Relaxed structures: MnAu2Al

In MnAu2Al, every Au atom was replaced by Fe, Cd or Pt. Each began in the structure of MnAu2Al, and the atoms and the lattice relaxed within its symmetry.

MnPt2Al (Fm-3m), spin-polarized, unstable to distortion according to a learned potential, relaxed in PBEsol (GPAW):
{"group": "Fm-3m", "cell": {"a": 6.131}, "sites": [["Al", "4a", 0, 0, 0], ["Mn", "4b", 0, 0, 0.5], ["Pt", "8c", 0.25, 0.25, 0.25]]}

MnPt2Al (Fm-3m), held on the lattice of MnAu2Al, spin-polarized, relaxed in PBEsol (GPAW):
{"group": "Fm-3m", "cell": {"a": 6.314}, "sites": [["Al", "4a", 0, 0, 0], ["Mn", "4b", 0, 0, 0.5], ["Pt", "8c", 0.25, 0.25, 0.25]]}
